Relaxed structures: Na3Hg

Hydrostatic pressure was applied to Na3Hg. The atoms and the lattice relaxed at each pressure.

Na3Hg (Fm-3m), relaxed in PBEsol (VASP):
{"group": "Fm-3m", "cell": {"a": 7.586}, "sites": [["Hg", "4a", 0, 0, 0], ["Na", "4b", 0, 0, 0.5], ["Na", "8c", 0.25, 0.25, 0.25]]}

Na3Hg (Fm-3m), relaxed in rVV10 (Quantum ESPRESSO):
{"group": "Fm-3m", "cell": {"a": 7.662}, "sites": [["Hg", "4a", 0, 0, 0], ["Na", "4b", 0, 0, 0.5], ["Na", "8c", 0.25, 0.25, 0.25]]}

Na3Hg (Fm-3m), relaxed in LDA (CP2K):
{"group": "Fm-3m", "cell": {"a": 7.289}, "sites": [["Hg", "4a", 0, 0, 0], ["Na", "4b", 0, 0, 0.5], ["Na", "8c", 0.25, 0.25, 0.25]]}

Na3Hg (Fm-3m), at 1.5 GPa, relaxed in PBEsol (VASP):
{"group": "Fm-3m", "cell": {"a": 7.37}, "sites": [["Hg", "4a", 0, 0, 0], ["Na", "4b", 0, 0, 0.5], ["Na", "8c", 0.25, 0.25, 0.25]]}

Na3Hg (Fm-3m), at 1.5 GPa, relaxed in LDA (CP2K):
{"group": "Fm-3m", "cell": {"a": 7.131}, "sites": [["Hg", "4a", 0, 0, 0], ["Na", "4b", 0, 0, 0.5], ["Na", "8c", 0.25, 0.25, 0.25]]}

Na3Hg (Fm-3m), at 3 GPa, relaxed in PBEsol (VASP):
{"group": "Fm-3m", "cell": {"a": 7.219}, "sites": [["Hg", "4a", 0, 0, 0], ["Na", "4b", 0, 0, 0.5], ["Na", "8c", 0.25, 0.25, 0.25]]}

Na3Hg (Fm-3m), at 3 GPa, relaxed in LDA (CP2K):
{"group": "Fm-3m", "cell": {"a": 7.011}, "sites": [["Hg", "4a", 0, 0, 0], ["Na", "4b", 0, 0, 0.5], ["Na", "8c", 0.25, 0.25, 0.25]]}

Na3Hg (Fm-3m), at 4.5 GPa, relaxed in PBEsol (VASP):
{"group": "Fm-3m", "cell": {"a": 7.1}, "sites": [["Hg", "4a", 0, 0, 0], ["Na", "4b", 0, 0, 0.5], ["Na", "8c", 0.25, 0.25, 0.25]]}

Na3Hg (Fm-3m), at 4.5 GPa, relaxed in LDA (CP2K):
{"group": "Fm-3m", "cell": {"a": 6.915}, "sites": [["Hg", "4a", 0, 0, 0], ["Na", "4b", 0, 0, 0.5], ["Na", "8c", 0.25, 0.25, 0.25]]}

Na3Hg (Fm-3m), at 6 GPa, relaxed in PBEsol (VASP):
{"group": "Fm-3m", "cell": {"a": 7.001}, "sites": [["Hg", "4a", 0, 0, 0], ["Na", "4b", 0, 0, 0.5], ["Na", "8c", 0.25, 0.25, 0.25]]}

Na3Hg (Fm-3m), at 6 GPa, relaxed in rVV10 (Quantum ESPRESSO):
{"group": "Fm-3m", "cell": {"a": 7.067}, "sites": [["Hg", "4a", 0, 0, 0], ["Na", "4b", 0, 0, 0.5], ["Na", "8c", 0.25, 0.25, 0.25]]}

Na3Hg (Fm-3m), at 6 GPa, relaxed in LDA (CP2K):
{"group": "Fm-3m", "cell": {"a": 6.833}, "sites": [["Hg", "4a", 0, 0, 0], ["Na", "4b", 0, 0, 0.5], ["Na", "8c", 0.25, 0.25, 0.25]]}
